Relaxed structures from a DFT study of C on Ga's site in GaP (F-43m); C relaxed off the site

They can include metastable forms, forms that only their symmetry keeps from distorting, and reference structures, such as a clean host or a free molecule. Many lattices were held, and may come from another functional.

A supercell with the defect (1 C, 31 Ga and 32 P atoms, charge -1), relaxed in r2SCAN:
64
Lattice="0 10.9335 0 -10.9335 0 0 0 0 10.9335" pbc="T T T"
Ga -2.622 2.607 0.021
Ga -8.324 8.309 0.021
Ga -8.216 2.715 0.117
P -1.248 9.683 0.994
P -9.61 1.321 1.323
P -4.113 1.355 1.357
P -6.805 4.126 1.386
P -1.335 4.063 1.381
P -9.576 6.818 1.357
P -4.095 6.836 1.36
P -6.868 9.596 1.381
Ga -2.622 0.019 2.609
Ga -10.912 8.309 2.609
Ga -8.216 0.115 2.717
Ga -10.816 2.715 2.717
Ga -5.445 2.745 2.747
Ga -8.186 5.486 2.747
Ga -2.714 5.459 2.71
Ga -5.472 8.217 2.71
P -1.344 6.876 4.029
P -4.055 9.587 4.029
P -6.805 1.384 4.128
P -1.335 1.379 4.065
P -9.547 4.126 4.128
P -4.071 4.108 4.11
P -6.823 6.86 4.11
P -9.552 9.596 4.065
Ga -2.747 8.184 5.415
Ga -0.016 10.915 5.444
Ga -8.186 2.745 5.488
Ga -2.714 2.708 5.461
Ga -5.468 5.463 5.465
Ga -0.005 5.47 5.472
Ga -8.223 8.217 5.461
Ga -5.461 10.926 5.473
P -9.576 1.355 6.821
P -4.095 1.358 6.838
P -9.573 6.836 6.838
P -4.106 6.825 6.827
P -1.394 9.537 6.793
P -1.343 4.027 6.878
P -6.823 4.108 6.863
P -6.904 9.587 6.878
Ga -5.472 2.708 8.219
Ga -2.747 5.412 8.186
Ga -8.223 5.459 8.219
Ga -5.519 8.184 8.186
Ga -0.043 8.189 8.191
Ga -2.742 10.888 8.191
Ga -8.324 0.019 8.311
Ga -10.912 2.607 8.311
P -1.394 6.79 9.539
P -4.141 9.537 9.539
P -6.868 1.379 9.598
P -4.055 4.027 9.59
P -9.552 4.063 9.598
P -6.904 6.876 9.59
P -1.248 0.991 9.685
P -9.94 9.683 9.685
C -0.49 10.441 10.443
Ga -0.015 5.442 10.918
Ga -5.461 5.47 10.928
Ga -2.742 8.189 10.891
Ga -5.489 10.915 10.918

A supercell with the defect (1 C, 107 Ga and 108 P atoms, charge -1), relaxed in r2SCAN:
216
Lattice="0 16.4002 0 -16.4002 0 0 0 0 16.4002" pbc="T T T"
Ga -10.961 0.005 0.007
Ga -2.6 2.599 0.029
Ga -8.206 2.727 0.003
Ga -16.396 5.441 0.007
Ga -10.924 5.477 0.013
Ga -13.675 8.196 0.003
Ga -13.803 13.802 0.029
Ga -13.683 2.719 0.131
P -1.241 15.161 0.993
P -15.078 1.323 1.332
P -9.576 1.37 1.372
P -4.102 1.356 1.355
P -12.27 4.132 1.394
P -6.828 4.093 1.365
P -1.327 4.065 1.39
P -15.032 6.826 1.372
P -9.555 6.847 1.372
P -4.09 6.816 1.365
P -12.309 9.574 1.365
P -6.832 9.57 1.364
P -1.37 9.564 1.362
P -15.046 12.3 1.355
P -9.585 12.312 1.365
P -4.104 12.298 1.351
P -6.838 15.032 1.362
P -12.337 15.075 1.39
Ga -2.601 0.03 2.598
Ga -16.372 13.802 2.598
Ga -8.205 0.001 2.729
Ga -13.679 0.129 2.725
Ga -16.273 2.722 2.724
Ga -5.458 2.727 2.729
Ga -2.713 5.442 2.722
Ga -8.185 5.475 2.734
Ga -10.927 8.217 2.734
Ga -5.455 8.2 2.724
Ga 0 8.197 2.729
Ga -13.675 10.944 2.729
Ga -8.202 10.947 2.724
Ga -2.726 10.952 2.719
Ga -10.96 13.689 2.722
Ga -5.45 13.675 2.719
Ga -10.92 2.753 2.754
Ga -13.649 5.482 2.754
P -1.344 12.383 4.008
P -4.019 15.058 4.008
P -12.269 1.394 4.135
P -6.828 1.364 4.094
P -1.327 1.389 4.066
P -15.008 4.133 4.135
P -9.544 4.114 4.115
P -4.093 4.095 4.096
P -6.82 6.841 4.103
P -1.363 6.827 4.097
P -12.288 6.858 4.115
P -15.038 9.574 4.094
P -9.561 9.582 4.103
P -4.089 9.575 4.09
P -12.307 12.308 4.096
P -6.827 12.313 4.09
P -9.575 15.039 4.097
P -15.013 15.074 4.066
Ga -16.396 0.006 5.442
Ga -2.713 2.72 5.443
Ga -0.006 10.981 5.417
Ga -13.681 13.689 5.443
Ga -2.721 13.681 5.427
Ga -5.421 16.396 5.417
Ga -10.923 0.012 5.479
Ga -8.185 2.733 5.476
Ga -13.649 2.753 5.485
Ga -16.389 5.478 5.479
Ga -10.926 5.476 5.477
Ga -5.455 5.464 5.465
Ga -13.669 8.217 5.476
Ga -8.196 8.206 5.466
Ga -2.728 8.2 5.457
Ga -10.938 10.947 5.465
Ga -5.465 10.937 5.453
Ga -8.202 13.674 5.457
P -15.032 1.37 6.828
P -9.555 1.371 6.848
P -4.089 1.364 6.818
P -6.82 4.102 6.842
P -1.363 4.096 6.828
P -15.031 6.847 6.848
P -9.56 6.842 6.843
P -4.091 6.833 6.834
P -12.3 9.582 6.842
P -6.83 9.572 6.832
P -1.359 9.583 6.807
P -15.038 12.313 6.818
P -9.569 12.311 6.834
P -4.092 12.31 6.806
P -12.306 15.039 6.828
P -6.819 15.043 6.807
P -1.364 15.038 6.818
P -12.288 4.114 6.861
Ga -13.675 0.001 8.198
Ga -10.927 2.732 8.219
Ga -5.455 2.723 8.201
Ga -0.001 2.727 8.198
Ga -13.669 5.475 8.219
Ga -8.196 5.464 8.207
Ga -2.728 5.457 8.201
Ga -10.937 8.205 8.207
Ga -5.467 8.196 8.197
Ga -0.005 8.205 8.206
Ga -13.679 10.947 8.201
Ga -8.207 10.935 8.197
Ga -2.737 10.93 8.178
Ga -10.945 13.674 8.201
Ga -5.472 13.664 8.179
Ga -0.007 13.67 8.191
Ga -8.197 16.397 8.205
Ga -2.732 16.395 8.191
P -1.374 12.29 9.549
P -4.112 15.028 9.549
P -12.309 1.363 9.575
P -6.833 1.363 9.57
P -1.37 1.361 9.565
P -15.039 4.093 9.575
P -9.561 4.101 9.584
P -4.089 4.089 9.575
P -12.301 6.841 9.584
P -6.83 6.83 9.573
P -1.36 6.807 9.583
P -15.038 9.569 9.57
P -9.571 9.572 9.573
P -4.099 9.559 9.56
P -12.313 12.313 9.575
P -6.842 12.303 9.56
P -15.041 15.032 9.565
P -9.595 15.042 9.583
Ga -13.675 2.727 10.946
Ga -8.203 2.722 10.949
Ga -10.938 5.464 10.949
Ga -5.466 5.453 10.938
Ga -13.679 8.199 10.949
Ga -8.207 8.195 10.937
Ga -2.738 8.178 10.931
Ga -10.949 10.936 10.938
Ga -5.479 10.923 10.924
Ga -0.013 10.93 10.931
Ga -2.753 13.648 10.907
Ga -8.224 13.664 10.931
Ga -5.472 16.389 10.931
Ga -0.019 16.383 10.938
Ga -2.728 2.717 10.952
Ga -0.007 5.416 10.981
Ga -13.685 13.674 10.952
Ga -10.986 16.395 10.981
P -15.047 1.355 12.301
P -9.586 1.364 12.314
P -4.108 1.351 12.297
P -12.308 4.094 12.31
P -6.828 4.089 12.315
P -15.038 6.816 12.314
P -9.57 6.832 12.313
P -4.093 6.806 12.31
P -1.374 9.548 12.291
P -12.313 9.574 12.315
P -6.843 9.559 12.304
P -15.051 12.294 12.297
P -9.596 12.309 12.31
P -4.117 12.285 12.287
P -6.854 15.028 12.292
P -1.399 15.003 12.271
P -1.347 4.009 12.382
P -12.393 15.055 12.382
Ga -2.754 10.906 13.65
Ga -10.962 2.719 13.691
Ga -5.451 2.718 13.676
Ga -13.683 5.44 13.691
Ga -2.722 5.427 13.682
Ga -8.203 5.455 13.676
Ga -10.946 8.199 13.676
Ga -5.473 8.177 13.666
Ga -0.007 8.189 13.671
Ga -8.225 10.929 13.666
Ga -13.684 10.951 13.677
Ga -5.496 13.648 13.65
Ga -10.974 13.68 13.682
Ga -0.038 13.657 13.66
Ga -8.213 16.395 13.671
Ga -2.744 16.363 13.66
Ga -13.804 0.024 13.8
Ga -16.378 2.598 13.8
P -6.839 1.361 15.033
P -9.576 4.095 15.04
P -12.307 6.826 15.04
P -6.82 6.805 15.044
P -1.364 6.817 15.039
P -4.112 9.548 15.029
P -15.041 9.563 15.033
P -9.596 9.582 15.044
P -6.854 12.29 15.029
P -1.398 12.269 15.006
P -9.585 15.038 15.039
P -4.133 15.003 15.006
P -12.339 1.386 15.077
P -4.019 4.008 15.059
P -15.016 4.062 15.077
P -12.393 12.383 15.059
P -1.247 0.99 15.157
P -15.412 15.155 15.157
C -0.481 15.921 15.914
Ga -5.422 5.415 16.397
Ga -8.197 8.205 16.398
Ga -2.732 8.189 16.396
Ga -5.471 10.931 16.39
Ga -0.018 10.935 16.384
Ga -10.986 10.98 16.396
Ga -8.213 13.67 16.396
Ga -2.74 13.662 16.366
Ga -5.466 16.384 16.384

A supercell with the defect (1 C, 31 Ga and 32 P atoms, charge -1), relaxed in HSE06 with r2SCAN's correction to the forces for the k-mesh:
64
Lattice="0 10.9251 0 -10.9251 0 0 0 0 10.9251" pbc="T T T"
Ga -2.625 2.603 0.027
Ga -5.461 5.47 0
Ga -8.328 8.306 0.028
Ga -8.215 2.715 0.126
P -1.25 9.681 0.994
P -9.61 1.321 1.325
P -4.115 1.356 1.361
P -6.803 4.128 1.391
P -1.339 4.062 1.385
P -9.575 6.816 1.361
P -4.096 6.835 1.363
P -6.869 9.592 1.385
Ga -2.624 0.02 2.61
Ga -10.911 8.307 2.61
Ga -8.215 0.12 2.721
Ga -10.811 2.715 2.721
Ga -2.717 5.457 2.713
Ga -5.473 8.214 2.713
Ga -5.446 2.746 2.751
Ga -8.185 5.485 2.751
P -1.346 6.875 4.03
P -4.056 9.585 4.03
P -6.803 1.387 4.131
P -1.339 1.382 4.066
P -9.544 4.128 4.131
P -4.071 4.108 4.112
P -6.822 6.86 4.112
P -9.549 9.592 4.066
Ga -2.751 8.18 5.416
Ga -0.021 10.909 5.444
Ga -8.185 2.746 5.49
Ga -2.717 2.707 5.463
Ga -5.469 5.462 5.467
Ga -0.013 5.469 5.475
Ga -8.223 8.214 5.463
Ga -5.462 10.918 5.475
P -9.574 1.357 6.82
P -4.096 1.359 6.838
P -9.572 6.834 6.838
P -4.107 6.824 6.828
P -1.397 9.533 6.792
P -1.345 4.026 6.879
P -6.822 4.108 6.863
P -6.905 9.586 6.879
Ga -5.473 2.708 8.219
Ga -2.75 5.41 8.186
Ga -8.223 5.458 8.219
Ga -5.521 8.181 8.186
Ga -0.048 8.187 8.191
Ga -2.744 10.883 8.192
Ga -8.326 0.022 8.312
Ga -10.909 2.604 8.312
P -1.397 6.789 9.537
P -4.142 9.533 9.537
P -6.868 1.382 9.596
P -4.056 4.026 9.589
P -9.549 4.063 9.596
P -6.905 6.875 9.589
P -1.249 0.992 9.685
P -9.939 9.682 9.685
C -0.482 10.449 10.455
Ga -0.022 5.44 10.915
Ga -2.745 8.186 10.888
Ga -5.491 10.909 10.915

A supercell with the defect (1 C, 31 Ga and 32 P atoms, charge -1), relaxed in PBEsol with r2SCAN's correction to the forces for the k-mesh:
64
Lattice="0 10.9486 0 -10.9486 0 0 0 0 10.9486" pbc="T T T"
Ga -2.624 2.614 0.028
Ga -8.34 8.331 0.028
Ga -8.245 2.71 0.136
P -1.246 9.709 0.998
P -9.671 1.284 1.296
P -4.123 1.362 1.362
P -6.823 4.131 1.394
P -1.336 4.072 1.394
P -9.593 6.832 1.362
P -4.106 6.849 1.367
P -6.883 9.618 1.394
Ga -2.625 0.025 2.617
Ga -10.929 8.329 2.617
Ga -8.241 0.128 2.721
Ga -10.827 2.713 2.721
Ga -2.722 5.47 2.721
Ga -5.484 8.233 2.721
Ga -5.456 2.752 2.758
Ga -8.202 5.498 2.758
P -1.345 6.894 4.036
P -4.061 9.61 4.036
P -6.822 1.392 4.137
P -1.339 1.39 4.075
P -9.563 4.133 4.137
P -4.078 4.118 4.122
P -6.836 6.876 4.122
P -9.564 9.616 4.075
Ga -2.756 8.198 5.427
Ga -2.723 2.714 5.477
Ga -8.201 2.753 5.506
Ga -5.481 5.473 5.479
Ga -0.014 5.479 5.484
Ga -8.24 8.231 5.476
Ga -5.476 10.941 5.484
Ga -0.021 10.933 5.457
P -9.594 1.361 6.835
P -4.114 6.84 6.842
P -1.399 9.555 6.808
P -4.108 1.364 6.852
P -1.347 4.035 6.896
P -6.835 4.12 6.881
P -9.59 6.846 6.852
P -6.92 9.607 6.895
Ga -5.485 2.714 8.24
Ga -2.758 5.422 8.204
Ga -8.24 5.469 8.24
Ga -5.532 8.196 8.204
Ga -0.048 8.201 8.208
Ga -2.753 10.906 8.208
Ga -8.341 0.02 8.333
Ga -10.935 2.613 8.333
P -6.885 1.388 9.621
P -4.062 4.034 9.613
P -9.566 4.069 9.621
P -1.4 6.805 9.558
P -6.92 6.893 9.613
P -4.15 9.554 9.558
P -1.251 0.994 9.705
P -9.96 9.703 9.705
C -0.487 10.467 10.466
Ga -5.476 5.479 10.946
Ga -0.021 5.451 10.939
Ga -2.75 8.204 10.913
Ga -5.503 10.933 10.939
